Relaxed structures: Ca2ZnGa4Al3

In Ca2ZnGa4Al3, one Zn atom in 4 was replaced by Ag, Cd or Sn. All runs used one cell of 40 atoms, in which the atoms and the lattice relaxed.

Ca2ZnGa4Al3 (P-4m2), relaxed in HSE06:
{"group": "P-4m2", "cell": {"a": 4.281, "c": 10.993}, "sites": [["Al", "1b", 0.5, 0.5, 0], ["Al", "2g", 0, 0.5, 0.3636], ["Ca", "2g", 0, 0.5, 0.7511], ["Ga", "1c", 0.5, 0.5, 0.5], ["Ga", "1d", 0, 0, 0.5], ["Ga", "2g", 0, 0.5, 0.1366], ["Zn", "1a", 0, 0, 0]]}

Ca2ZnGa4Al3 (P-4m2), relaxed in HSE12:
{"group": "P-4m2", "cell": {"a": 4.276, "c": 10.987}, "sites": [["Al", "1b", 0.5, 0.5, 0], ["Al", "2g", 0, 0.5, 0.3635], ["Ca", "2g", 0, 0.5, 0.7513], ["Ga", "1c", 0.5, 0.5, 0.5], ["Ga", "1d", 0, 0, 0.5], ["Ga", "2g", 0, 0.5, 0.1366], ["Zn", "1a", 0, 0, 0]]}

Ag substituting for Zn in Ca2ZnGa4Al3 (P-4m2), 1 in 4, relaxed in r2SCAN:
{"group": "I-4m2", "cell": {"a": 8.497, "c": 21.956}, "sites": [["Ag", "2a", 0, 0, 0], ["Al", "8g", 0.2473, 0.2473, 0], ["Al", "8i", 0, 0.2504, 0.6811], ["Al", "8i", 0, 0.2508, 0.1821], ["Ca", "8i", 0, 0.2494, 0.3762], ["Ca", "8i", 0, 0.2496, 0.8761], ["Ga", "2c", 0, 0.5, 0.25], ["Ga", "2d", 0, 0.5, 0.75], ["Ga", "4e", 0, 0, 0.2503], ["Ga", "8h", 0.2492, 0.2508, 0.75], ["Ga", "8i", 0, 0.2502, 0.5675], ["Ga", "8i", 0, 0.2544, 0.0695], ["Zn", "2b", 0, 0, 0.5], ["Zn", "4f", 0, 0.5, 0.0004]]}

Ag substituting for Zn in Ca2ZnGa4Al3 (P-4m2), 1 in 4, relaxed in PBEsol:
{"group": "I-4m2", "cell": {"a": 8.436, "c": 21.909}, "sites": [["Ag", "2a", 0, 0, 0], ["Al", "8g", 0.2469, 0.2469, 0], ["Al", "8i", 0, 0.2505, 0.6805], ["Al", "8i", 0, 0.2506, 0.1818], ["Ca", "8i", 0, 0.2494, 0.3762], ["Ca", "8i", 0, 0.2495, 0.876], ["Ga", "2c", 0, 0.5, 0.25], ["Ga", "2d", 0, 0.5, 0.75], ["Ga", "4e", 0, 0, 0.2505], ["Ga", "8h", 0.249, 0.251, 0.75], ["Ga", "8i", 0, 0.2503, 0.5674], ["Ga", "8i", 0, 0.254, 0.0696], ["Zn", "2b", 0, 0, 0.5], ["Zn", "4f", 0, 0.5, 0.0005]]}

Ag substituting for Zn in Ca2ZnGa4Al3 (P-4m2), 1 in 4, relaxed in HSE06:
{"group": "I-4m2", "cell": {"a": 8.541, "c": 22.131}, "sites": [["Ag", "2a", 0, 0, 0], ["Al", "8g", 0.2474, 0.2474, 0], ["Al", "8i", 0, 0.2504, 0.6809], ["Al", "8i", 0, 0.2508, 0.1818], ["Ca", "8i", 0, 0.2495, 0.3759], ["Ca", "8i", 0, 0.2496, 0.876], ["Ga", "2c", 0, 0.5, 0.25], ["Ga", "2d", 0, 0.5, 0.75], ["Ga", "4e", 0, 0, 0.2502], ["Ga", "8h", 0.2493, 0.2507, 0.75], ["Ga", "8i", 0, 0.2502, 0.5678], ["Ga", "8i", 0, 0.2536, 0.0696], ["Zn", "2b", 0, 0, 0.5], ["Zn", "4f", 0, 0.5, 0.0003]]}

Cd substituting for Zn in Ca2ZnGa4Al3 (P-4m2), 1 in 4, relaxed in r2SCAN:
{"group": "I-4m2", "cell": {"a": 8.548, "c": 21.874}, "sites": [["Al", "8g", 0.2482, 0.2482, 0.5], ["Al", "8i", 0, 0.2494, 0.6825], ["Al", "8i", 0, 0.2511, 0.1824], ["Ca", "8i", 0, 0.2489, 0.3747], ["Ca", "8i", 0, 0.2508, 0.8745], ["Cd", "2a", 0, 0, 0], ["Ga", "2c", 0, 0.5, 0.25], ["Ga", "2d", 0, 0.5, 0.75], ["Ga", "4e", 0, 0, 0.2494], ["Ga", "8h", 0.2499, 0.2501, 0.25], ["Ga", "8i", 0, 0.2492, 0.5687], ["Ga", "8i", 0, 0.2609, 0.0693], ["Zn", "2b", 0, 0, 0.5], ["Zn", "4f", 0, 0.5, 0.5017]]}

Cd substituting for Zn in Ca2ZnGa4Al3 (P-4m2), 1 in 4, relaxed in PBEsol:
{"group": "I-4m2", "cell": {"a": 8.488, "c": 21.824}, "sites": [["Al", "8g", 0.2482, 0.2482, 0.5], ["Al", "8i", 0, 0.2494, 0.6822], ["Al", "8i", 0, 0.2511, 0.182], ["Ca", "8i", 0, 0.2488, 0.3746], ["Ca", "8i", 0, 0.2506, 0.8746], ["Cd", "2a", 0, 0, 0], ["Ga", "2c", 0, 0.5, 0.25], ["Ga", "2d", 0, 0.5, 0.75], ["Ga", "4e", 0, 0, 0.2493], ["Ga", "8h", 0.2498, 0.2502, 0.25], ["Ga", "8i", 0, 0.2488, 0.5688], ["Ga", "8i", 0, 0.2614, 0.0693], ["Zn", "2b", 0, 0, 0.5], ["Zn", "4f", 0, 0.5, 0.5022]]}

Cd substituting for Zn in Ca2ZnGa4Al3 (P-4m2), 1 in 4, relaxed in HSE06:
{"group": "I-4m2", "cell": {"a": 8.596, "c": 22.038}, "sites": [["Al", "8g", 0.2482, 0.2482, 0.5], ["Al", "8i", 0, 0.2495, 0.6824], ["Al", "8i", 0, 0.2511, 0.1822], ["Ca", "8i", 0, 0.2489, 0.3745], ["Ca", "8i", 0, 0.2506, 0.8743], ["Cd", "2a", 0, 0, 0], ["Ga", "2c", 0, 0.5, 0.25], ["Ga", "2d", 0, 0.5, 0.75], ["Ga", "4e", 0, 0, 0.2494], ["Ga", "8h", 0.2498, 0.2502, 0.25], ["Ga", "8i", 0, 0.2491, 0.5689], ["Ga", "8i", 0, 0.2602, 0.0694], ["Zn", "2b", 0, 0, 0.5], ["Zn", "4f", 0, 0.5, 0.5018]]}

Sn substituting for Zn in Ca2ZnGa4Al3 (P-4m2), 1 in 4, relaxed in r2SCAN:
{"group": "I-4m2", "cell": {"a": 8.618, "c": 21.704}, "sites": [["Al", "8g", 0.2423, 0.2423, 0.5], ["Al", "8i", 0, 0.2484, 0.6842], ["Al", "8i", 0, 0.2506, 0.1823], ["Ca", "8i", 0, 0.2464, 0.3742], ["Ca", "8i", 0, 0.2538, 0.8735], ["Ga", "2c", 0, 0.5, 0.25], ["Ga", "2d", 0, 0.5, 0.75], ["Ga", "4e", 0, 0, 0.2484], ["Ga", "8h", 0.2487, 0.2513, 0.25], ["Ga", "8i", 0, 0.2467, 0.57], ["Ga", "8i", 0, 0.2691, 0.0679], ["Sn", "2a", 0, 0, 0], ["Zn", "2b", 0, 0, 0.5], ["Zn", "4f", 0, 0.5, 0.5057]]}

Sn substituting for Zn in Ca2ZnGa4Al3 (P-4m2), 1 in 4, relaxed in PBEsol:
{"group": "I-4m2", "cell": {"a": 8.563, "c": 21.665}, "sites": [["Al", "8g", 0.2426, 0.2426, 0.5], ["Al", "8i", 0, 0.2482, 0.6839], ["Al", "8i", 0, 0.2509, 0.1815], ["Ca", "8i", 0, 0.2462, 0.3742], ["Ca", "8i", 0, 0.2534, 0.8739], ["Ga", "2c", 0, 0.5, 0.25], ["Ga", "2d", 0, 0.5, 0.75], ["Ga", "4e", 0, 0, 0.248], ["Ga", "8h", 0.2483, 0.2517, 0.25], ["Ga", "8i", 0, 0.2459, 0.5702], ["Ga", "8i", 0, 0.2717, 0.0676], ["Sn", "2a", 0, 0, 0], ["Zn", "2b", 0, 0, 0.5], ["Zn", "4f", 0, 0.5, 0.5069]]}

Sn substituting for Zn in Ca2ZnGa4Al3 (P-4m2), 1 in 4, relaxed in HSE06:
{"group": "I-4m2", "cell": {"a": 8.667, "c": 21.866}, "sites": [["Al", "8g", 0.2427, 0.2427, 0.5], ["Al", "8i", 0, 0.2485, 0.6839], ["Al", "8i", 0, 0.2504, 0.182], ["Ca", "8i", 0, 0.2465, 0.3742], ["Ca", "8i", 0, 0.2534, 0.8735], ["Ga", "2c", 0, 0.5, 0.25], ["Ga", "2d", 0, 0.5, 0.75], ["Ga", "4e", 0, 0, 0.2485], ["Ga", "8h", 0.2487, 0.2513, 0.25], ["Ga", "8i", 0, 0.2466, 0.57], ["Ga", "8i", 0, 0.2682, 0.0679], ["Sn", "2a", 0, 0, 0], ["Zn", "2b", 0, 0, 0.5], ["Zn", "4f", 0, 0.5, 0.5056]]}

Sn substituting for Zn in Ca2ZnGa4Al3 (P-4m2), 1 in 4, relaxed in HSE12:
{"group": "I-4m2", "cell": {"a": 8.654, "c": 21.853}, "sites": [["Al", "8g", 0.2425, 0.2425, 0.5], ["Al", "8i", 0, 0.2485, 0.6839], ["Al", "8i", 0, 0.2503, 0.1821], ["Ca", "8i", 0, 0.2465, 0.3741], ["Ca", "8i", 0, 0.2535, 0.8733], ["Ga", "2c", 0, 0.5, 0.25], ["Ga", "2d", 0, 0.5, 0.75], ["Ga", "4e", 0, 0, 0.2486], ["Ga", "8h", 0.2487, 0.2513, 0.25], ["Ga", "8i", 0, 0.2466, 0.5701], ["Ga", "8i", 0, 0.2675, 0.0679], ["Sn", "2a", 0, 0, 0], ["Zn", "2b", 0, 0, 0.5], ["Zn", "4f", 0, 0.5, 0.5055]]}
